Relaxed structures: CoVO4

Films of CoVO4 with (001) faces were cut to different thicknesses. Each has the bulk's composition, and bare surfaces. Indices refer to the conventional cell of the ordered crystal (C2/m). The in-plane lattice was held at the bulk's, and all atoms relaxed.

CoVO4 (C2/m), relaxed in PBEsol:
{"group": "C2/m", "cell": {"a": 11.615, "b": 3.642, "c": 6.228, "beta": 107.98}, "sites": [["Co", "4i", 0.2048, 0, 0.3188], ["O", "4i", 0.0525, 0, 0.3482], ["O", "4i", 0.1342, 0.5, 0.6889], ["O", "4i", 0.1465, 0, 0.0124], ["O", "4i", 0.2406, 0.5, 0.3619], ["V", "4i", 0.1016, 0, 0.7344]]}

The (001) surface of CoVO4 (C2/m), 5.9 Å film, spin-polarized, relaxed in r2SCAN:
12
Lattice="6.0848 -0.0085 0 -1.0946 3.4902 0 0 0 17.2874" pbc="T T F"
O 3.33 2.961 6.326
O 1.763 0.553 6.52
O -0.312 1.819 6.633
Co 1.546 2.401 6.688
V 4.807 3.424 6.991
O 4.657 3.377 8.604
O 1.658 2.437 8.683
V 1.508 2.39 10.297
Co 4.769 3.412 10.599
O 1.636 0.513 10.654
O -0.439 1.779 10.767
O 2.985 2.853 10.961

The (001) surface of CoVO4 (C2/m), 5.9 Å film, spin-polarized, relaxed in PBEsol (doubtful):
12
Lattice="6.0863 0.0001 0 -1.09 3.4755 0 0 0 17.2874" pbc="T T F"
O 1.672 0.525 6.486
O 3.236 2.923 6.479
O -0.315 1.81 6.611
Co 1.481 2.373 6.733
V 4.778 3.407 7.005
O 4.714 3.387 8.636
O 1.611 2.414 8.652
V 1.546 2.394 10.283
Co 4.843 3.427 10.554
O 1.643 0.515 10.676
O -0.344 1.801 10.801
O 3.089 2.877 10.808

The (001) surface of CoVO4 (C2/m), 11.8 Å film, relaxed in r2SCAN:
24
Lattice="6.0848 -0.0085 0 -1.0946 3.4902 0 0 0 23.211" pbc="T T F"
O 1.684 0.528 6.501
O 3.267 2.941 6.512
O -0.31 1.819 6.697
Co 1.473 2.379 6.798
V 4.79 3.419 7.067
O 1.582 2.413 8.56
O 4.747 3.406 8.701
V 1.545 2.401 10.215
O 1.655 0.519 10.469
Co 4.849 3.438 10.543
O 3.092 2.886 10.721
O -0.387 1.795 10.771
O 4.869 3.444 12.44
O 1.39 2.353 12.49
O 3.922 1.23 12.742
Co -0.367 1.802 12.668
V 2.936 2.838 12.996
O -0.265 1.833 14.509
O 2.9 2.826 14.651
V -0.308 1.82 16.144
Co 3.009 2.86 16.413
O 4.792 3.42 16.514
O 3.893 1.221 16.71
O 1.215 2.298 16.699

The (001) surface of CoVO4 (C2/m), 11.8 Å film, relaxed in PBEsol:
24
Lattice="6.0863 0.0001 0 -1.09 3.4755 0 0 0 23.211" pbc="T T F"
O 1.685 0.529 6.512
O 3.239 2.924 6.551
O -0.316 1.81 6.7
Co 1.474 2.371 6.829
V 4.777 3.407 7.082
O 1.576 2.403 8.58
O 4.756 3.4 8.72
V 1.545 2.393 10.243
O 1.644 0.516 10.474
Co 4.844 3.428 10.539
O 3.109 2.884 10.741
O -0.384 1.788 10.783
O 4.874 3.437 12.428
O 1.382 2.342 12.47
O 3.936 1.234 12.736
Co -0.353 1.798 12.672
V 2.945 2.832 12.968
O -0.266 1.825 14.491
O 2.914 2.823 14.631
V -0.287 1.819 16.129
Co 3.016 2.855 16.382
O 4.806 3.416 16.511
O 3.895 1.221 16.699
O 1.251 2.301 16.66

The (001) surface of CoVO4 (C2/m), 17.8 Å film, relaxed in r2SCAN:
36
Lattice="6.0848 -0.0085 0 -1.0946 3.4902 0 0 0 29.1345" pbc="T T F"
O 1.681 0.527 6.48
O 3.265 2.941 6.503
O -0.313 1.819 6.676
Co 1.47 2.378 6.778
V 4.79 3.419 7.051
O 1.571 2.409 8.542
O 4.76 3.409 8.687
V 1.552 2.403 10.196
O 1.661 0.521 10.459
Co 4.856 3.44 10.529
O 3.097 2.888 10.684
O -0.383 1.797 10.764
O 4.871 3.444 12.429
O 1.396 2.355 12.483
O 3.926 1.231 12.721
Co -0.363 1.803 12.66
V 2.943 2.84 12.991
O -0.263 1.834 14.506
O 2.912 2.83 14.629
V -0.294 1.824 16.143
O 4.808 3.424 16.414
Co 3.012 2.861 16.475
O 3.863 1.211 16.706
O 1.253 2.31 16.652
O 3.031 2.867 18.37
O -0.449 1.776 18.451
Co 3.878 1.216 18.606
O 2.083 0.653 18.675
V 1.097 2.261 18.939
O 3.974 1.246 20.447
O 1.078 2.255 20.593
V 3.944 1.237 22.083
Co 1.179 2.287 22.356
O 2.962 2.846 22.458
O 5.469 1.715 22.631
O 2.062 0.647 22.654

The (001) surface of CoVO4 (C2/m), 17.8 Å film, relaxed in PBEsol:
36
Lattice="6.0863 0.0001 0 -1.09 3.4755 0 0 0 29.1345" pbc="T T F"
O 1.685 0.528 6.507
O 3.239 2.925 6.559
O -0.317 1.809 6.696
Co 1.473 2.371 6.824
V 4.78 3.408 7.083
O 1.565 2.399 8.577
O 4.77 3.405 8.723
V 1.553 2.396 10.239
O 1.651 0.518 10.482
Co 4.851 3.43 10.543
O 3.113 2.885 10.72
O -0.378 1.79 10.793
O 4.873 3.437 12.434
O 1.39 2.345 12.479
O 3.939 1.235 12.736
Co -0.35 1.799 12.684
V 2.948 2.833 12.99
O -0.251 1.83 14.498
O 2.907 2.82 14.637
V -0.292 1.817 16.145
O 4.804 3.415 16.399
Co 3.006 2.851 16.451
O 3.87 1.214 16.701
O 1.266 2.306 16.655
O 3.034 2.86 18.341
O -0.457 1.765 18.415
Co 3.892 1.221 18.592
O 2.095 0.657 18.652
V 1.103 2.255 18.895
O 3.972 1.246 20.411
O 1.091 2.251 20.558
V 3.963 1.243 22.051
Co 1.183 2.28 22.311
O 2.973 2.841 22.439
O 2.061 0.646 22.628
O 5.503 1.726 22.576
